Relaxed structures: YSc3AlN5

One point defect at a time was put into YSc3AlN5: N vacancy (next to 4 Sc and 2 Y); Sc vacancy (site 1 of 3). The perfect cell has 50 atoms. Its lattice was held, and the atoms relaxed.

A neutral N vacancy (next to 4 Sc and 2 Y) in YSc3AlN5 (Cm), 50-atom cell, relaxed in r2SCAN:
49
Lattice="-3.8415 0 6.8223 5.2848 -7.981 0.0015 5.2848 7.981 0.0015" pbc="T T T"
Sc 5.267 -4.806 0.046
Sc 5.27 -1.607 0.043
Sc 5.27 1.607 0.043
Sc 5.267 4.806 0.046
Sc 0.047 0 0.126
N 3.744 -3.182 0.729
N 9.062 -1.58 0.717
N 3.747 0 0.713
N 9.062 1.58 0.717
N 3.744 3.182 0.729
Al 7.661 -3.232 1.309
Al 2.372 -1.619 1.27
Al 7.682 0 1.279
Al 2.372 1.619 1.27
Al 7.661 3.232 1.309
N 1.042 -3.185 1.938
N 1.042 3.185 1.938
N 6.295 -1.591 1.951
N 1.043 0 1.954
N 6.295 1.591 1.951
Sc 4.743 0 2.584
Sc 4.796 -6.379 2.688
Sc 4.788 -3.174 2.684
Sc 4.788 3.174 2.684
Sc 4.796 6.379 2.688
N 3.425 -4.8 3.303
N -1.843 0 3.312
N 3.425 4.8 3.303
N 3.477 -1.593 3.358
N 3.477 1.593 3.358
Y 1.959 -6.367 4.038
Y 1.959 6.367 4.038
Y 1.935 -3.189 4.067
Y 1.966 0 4.085
Y 1.935 3.189 4.067
N 5.697 -3.182 4.844
N 0.409 -1.6 4.835
N 0.409 1.6 4.835
N 5.697 3.182 4.844
Sc -0.947 -3.182 5.528
Sc -0.955 0 5.507
Sc -0.947 3.182 5.528
Sc 4.293 -1.659 5.572
Sc 4.293 1.659 5.572
N 2.921 -3.186 6.274
N -2.381 -1.594 6.256
N 2.936 0 6.271
N -2.381 1.594 6.256
N 2.921 3.186 6.274

A neutral N vacancy (next to 4 Sc and 2 Y) in YSc3AlN5 (Cm), 50-atom cell, relaxed in PBEsol:
49
Lattice="-3.8141 0 6.7764 5.2528 -7.9362 0.0048 5.2528 7.9362 0.0048" pbc="T T T"
Sc 5.227 -4.779 0.045
Sc 5.228 -1.599 0.037
Sc 5.228 1.599 0.037
Sc 5.227 4.779 0.045
Sc 0.045 0 0.125
N 3.729 -3.167 0.725
N 9.011 -1.572 0.716
N 3.729 0 0.709
N 9.011 1.572 0.716
N 3.729 3.167 0.725
Al 7.621 -3.203 1.31
Al 2.366 -1.61 1.278
Al 7.638 0 1.284
Al 2.366 1.61 1.278
Al 7.621 3.203 1.31
N 1.029 -3.169 1.931
N 6.255 -1.58 1.945
N 1.032 0 1.947
N 6.255 1.58 1.945
N 1.029 3.169 1.931
Sc 4.725 0 2.565
Sc 4.782 -6.343 2.679
Sc 4.773 -3.159 2.67
Sc 4.773 3.159 2.67
Sc 4.782 6.343 2.679
N 3.411 -4.777 3.296
N 3.46 -1.585 3.336
N -1.824 0 3.298
N 3.46 1.585 3.336
N 3.411 4.777 3.296
Y 1.952 -6.332 4.016
Y 1.927 -3.171 4.045
Y 1.927 3.171 4.045
Y 1.952 6.332 4.016
Y 1.96 0 4.066
N 5.663 -3.162 4.814
N 0.409 -1.591 4.803
N 0.409 1.591 4.803
N 5.663 3.162 4.814
Sc -0.945 -3.164 5.486
Sc 4.263 -1.651 5.534
Sc -0.955 0 5.464
Sc 4.263 1.651 5.534
Sc -0.945 3.164 5.486
N 2.902 -3.165 6.226
N -2.369 -1.584 6.208
N 2.917 0 6.224
N -2.369 1.584 6.208
N 2.902 3.165 6.226

A neutral Sc vacancy (site 1 of 3) in YSc3AlN5 (Cm), 50-atom cell, spin-polarized, relaxed in r2SCAN:
49
Lattice="-3.8415 0 6.8223 5.2848 -7.981 0.0015 5.2848 7.981 0.0015" pbc="T T T"
Sc 5.287 -4.73 0.063
Sc -0.006 0.018 0.062
Sc 5.287 1.538 0.063
Sc 5.279 4.771 0.063
N 9.092 -1.596 0.682
N 9.066 1.609 0.721
N 3.781 3.18 0.72
N 3.627 -3.304 0.789
N 3.627 0.112 0.789
Al 7.686 -3.192 1.3
Al 2.494 -1.596 1.312
Al 7.686 -0.001 1.3
Al 2.348 1.58 1.274
Al 7.633 3.209 1.275
N 6.287 -4.794 1.949
N 6.43 -1.596 1.935
N 6.287 1.601 1.949
N 0.99 0.048 1.973
N 6.275 4.741 1.975
Sc 4.76 -3.19 2.609
Sc 4.76 -0.002 2.609
Sc 4.782 -6.389 2.669
Sc 4.782 3.197 2.669
Sc 4.788 6.385 2.668
N 8.66 0.009 3.215
N 3.376 4.78 3.213
N 3.426 -1.596 3.251
N 3.46 -4.784 3.383
N 3.46 1.591 3.383
Y 1.948 -6.38 4.067
Y 1.926 -3.156 4.131
Y 1.926 -0.037 4.131
Y 1.948 3.188 4.067
Y 1.948 6.385 4.101
N 0.286 -1.596 4.653
N 5.714 -3.188 4.836
N 5.714 -0.005 4.836
N 0.42 -4.755 4.855
N 0.42 1.562 4.855
Sc 4.353 1.616 5.516
Sc -0.932 3.173 5.515
Sc -0.902 -3.148 5.595
Sc 4.321 -1.596 5.594
Sc -0.902 -0.044 5.595
N 3.031 -3.277 6.277
N -2.354 -1.596 6.263
N 3.031 0.084 6.277
N -2.386 1.6 6.255
N 2.899 3.188 6.256

A neutral Sc vacancy (site 1 of 3) in YSc3AlN5 (Cm), 50-atom cell, spin-polarized, relaxed in PBEsol (doubtful):
49
Lattice="-3.8141 0 6.7764 5.2528 -7.9362 0.0048 5.2528 7.9362 0.0048" pbc="T T T"
Sc 5.232 -7.913 0.065
Sc 5.252 -4.703 0.05
Sc 5.252 1.529 0.05
Sc 5.232 4.738 0.065
N 9.001 -1.587 0.699
N 9.025 1.607 0.718
N 3.772 3.155 0.714
N 3.611 -3.288 0.78
N 3.611 0.113 0.78
Al 7.587 -3.122 1.291
Al 2.468 -1.587 1.301
Al 7.587 -0.052 1.291
Al 2.361 1.593 1.287
Al 7.614 3.169 1.291
N 6.254 -4.748 1.94
N 6.254 1.573 1.94
N 6.341 -1.587 1.978
N 0.979 0.04 1.966
N 6.231 4.722 1.97
Sc 4.775 -3.137 2.571
Sc 4.775 -0.038 2.571
Sc 4.767 -6.348 2.657
Sc 4.767 3.173 2.657
Sc 4.774 6.349 2.661
N 3.436 -4.761 3.343
N 3.42 -1.587 3.256
N 8.644 0.01 3.255
N 3.436 1.587 3.343
N 3.391 4.752 3.25
Y 1.942 -6.348 4.044
Y 1.942 3.174 4.044
Y 1.93 -3.142 4.102
Y 1.93 -0.033 4.102
Y 1.944 6.349 4.075
N 0.293 -1.587 4.63
N 0.422 -4.731 4.817
N 5.684 -3.171 4.824
N 5.684 -0.003 4.824
N 0.422 1.557 4.817
Sc -0.905 -3.137 5.543
Sc 4.285 -1.587 5.536
Sc -0.905 -0.037 5.543
Sc 4.323 1.602 5.48
Sc -0.93 3.16 5.475
N 3.006 -3.268 6.206
N -2.34 -1.587 6.241
N 3.006 0.093 6.206
N -2.371 1.591 6.208
N 2.882 3.171 6.213
